Relaxed structures: SiO2

A uniaxial stress strained SiO2 along [0001]. Positive strain is tensile. The atoms and the rest of the lattice relaxed, so that the only stress is the imposed one.

SiO2 (P6222), unstable to distortion according to a learned potential, relaxed in optB88-vdW (CP2K):
{"group": "P6_222", "cell": {"a": 5.072, "c": 5.578}, "sites": [["O", "6j", 0.2061, 0.4122, 0.5], ["Si", "3c", 0, 0.5, "2/3"]]}

SiO2 (P6222), -1.6% uniaxial strain along [0001], relaxed in r2SCAN (VASP):
{"group": "P6_222", "cell": {"a": 5.096, "c": 5.456}, "sites": [["O", "6j", 0.2085, 0.4171, 0.5], ["Si", "3c", 0, 0.5, "2/3"]]}

SiO2 (P6222), -1.6% uniaxial strain along [0001], relaxed in PBEsol (ABINIT):
{"group": "P6_222", "cell": {"a": 5.108, "c": 5.465}, "sites": [["O", "6j", 0.2081, 0.4161, 0.5], ["Si", "3c", 0, 0.5, "2/3"]]}

SiO2 (P6222), -1.6% uniaxial strain along [0001], relaxed in LDA (VASP):
{"group": "P6_222", "cell": {"a": 5.089, "c": 5.456}, "sites": [["O", "6j", 0.208, 0.416, 0.5], ["Si", "3c", 0, 0.5, "2/3"]]}

SiO2 (P6222), -1.6% uniaxial strain along [0001], relaxed in optB88-vdW (CP2K):
{"group": "P6_222", "cell": {"a": 5.107, "c": 5.488}, "sites": [["O", "6j", 0.2062, 0.4124, 0.5], ["Si", "3c", 0, 0.5, "2/3"]]}

SiO2 (P6222), -0.8% uniaxial strain along [0001], relaxed in r2SCAN (VASP):
{"group": "P6_222", "cell": {"a": 5.079, "c": 5.5}, "sites": [["O", "6j", 0.2085, 0.417, 0.5], ["Si", "3c", 0, 0.5, "2/3"]]}

SiO2 (P6222), -0.8% uniaxial strain along [0001], relaxed in PBEsol (ABINIT):
{"group": "P6_222", "cell": {"a": 5.091, "c": 5.509}, "sites": [["O", "6j", 0.208, 0.4161, 0.5], ["Si", "3c", 0, 0.5, "2/3"]]}

SiO2 (P6222), -0.8% uniaxial strain along [0001], relaxed in LDA (VASP):
{"group": "P6_222", "cell": {"a": 5.072, "c": 5.5}, "sites": [["O", "6j", 0.208, 0.4159, 0.5], ["Si", "3c", 0, 0.5, "2/3"]]}

SiO2 (P6222), -0.8% uniaxial strain along [0001], relaxed in optB88-vdW (CP2K):
{"group": "P6_222", "cell": {"a": 5.09, "c": 5.533}, "sites": [["O", "6j", 0.2061, 0.4123, 0.5], ["Si", "3c", 0, 0.5, "2/3"]]}

SiO2 (P6222), +0.8% uniaxial strain along [0001], relaxed in r2SCAN (VASP):
{"group": "P6_222", "cell": {"a": 5.045, "c": 5.589}, "sites": [["O", "6j", 0.2085, 0.4169, 0.5], ["Si", "3c", 0, 0.5, "2/3"]]}

SiO2 (P6222), +0.8% uniaxial strain along [0001], relaxed in PBEsol (ABINIT):
{"group": "P6_222", "cell": {"a": 5.057, "c": 5.598}, "sites": [["O", "6j", 0.208, 0.416, 0.5], ["Si", "3c", 0, 0.5, "2/3"]]}

SiO2 (P6222), +0.8% uniaxial strain along [0001], relaxed in LDA (VASP):
{"group": "P6_222", "cell": {"a": 5.037, "c": 5.589}, "sites": [["O", "6j", 0.2079, 0.4158, 0.5], ["Si", "3c", 0, 0.5, "2/3"]]}

SiO2 (P6222), +0.8% uniaxial strain along [0001], relaxed in optB88-vdW (CP2K):
{"group": "P6_222", "cell": {"a": 5.055, "c": 5.622}, "sites": [["O", "6j", 0.206, 0.4121, 0.5], ["Si", "3c", 0, 0.5, "2/3"]]}

SiO2 (P6222), +1.6% uniaxial strain along [0001], relaxed in r2SCAN (VASP):
{"group": "P6_222", "cell": {"a": 5.029, "c": 5.633}, "sites": [["O", "6j", 0.2084, 0.4169, 0.5], ["Si", "3c", 0, 0.5, "2/3"]]}

SiO2 (P6222), +1.6% uniaxial strain along [0001], relaxed in PBEsol (ABINIT):
{"group": "P6_222", "cell": {"a": 5.041, "c": 5.642}, "sites": [["O", "6j", 0.208, 0.416, 0.5], ["Si", "3c", 0, 0.5, "2/3"]]}

SiO2 (P6222), +1.6% uniaxial strain along [0001], relaxed in LDA (VASP):
{"group": "P6_222", "cell": {"a": 5.02, "c": 5.633}, "sites": [["O", "6j", 0.2078, 0.4157, 0.5], ["Si", "3c", 0, 0.5, "2/3"]]}

SiO2 (P6222), +1.6% uniaxial strain along [0001], relaxed in optB88-vdW (CP2K):
{"group": "P6_222", "cell": {"a": 5.038, "c": 5.667}, "sites": [["O", "6j", 0.206, 0.4119, 0.5], ["Si", "3c", 0, 0.5, "2/3"]]}

SiO2 (P6222), +1.6% uniaxial strain along [0001], other dimensions held, relaxed in r2SCAN (VASP):
{"group": "P6_222", "cell": {"a": 5.062, "c": 5.633}, "sites": [["O", "6j", 0.2096, 0.4192, 0.5], ["Si", "3c", 0, 0.5, "2/3"]]}

SiO2 (P6222), +1.6% uniaxial strain along [0001], other dimensions held, relaxed in PBEsol (ABINIT):
{"group": "P6_222", "cell": {"a": 5.074, "c": 5.642}, "sites": [["O", "6j", 0.2092, 0.4184, 0.5], ["Si", "3c", 0, 0.5, "2/3"]]}

SiO2 (P6222), +1.6% uniaxial strain along [0001], other dimensions held, relaxed in LDA (VASP):
{"group": "P6_222", "cell": {"a": 5.054, "c": 5.633}, "sites": [["O", "6j", 0.2091, 0.4183, 0.5], ["Si", "3c", 0, 0.5, "2/3"]]}

SiO2 (P6222), +1.6% uniaxial strain along [0001], other dimensions held, relaxed in optB88-vdW (CP2K):
{"group": "P6_222", "cell": {"a": 5.072, "c": 5.667}, "sites": [["O", "6j", 0.2071, 0.4142, 0.5], ["Si", "3c", 0, 0.5, "2/3"]]}
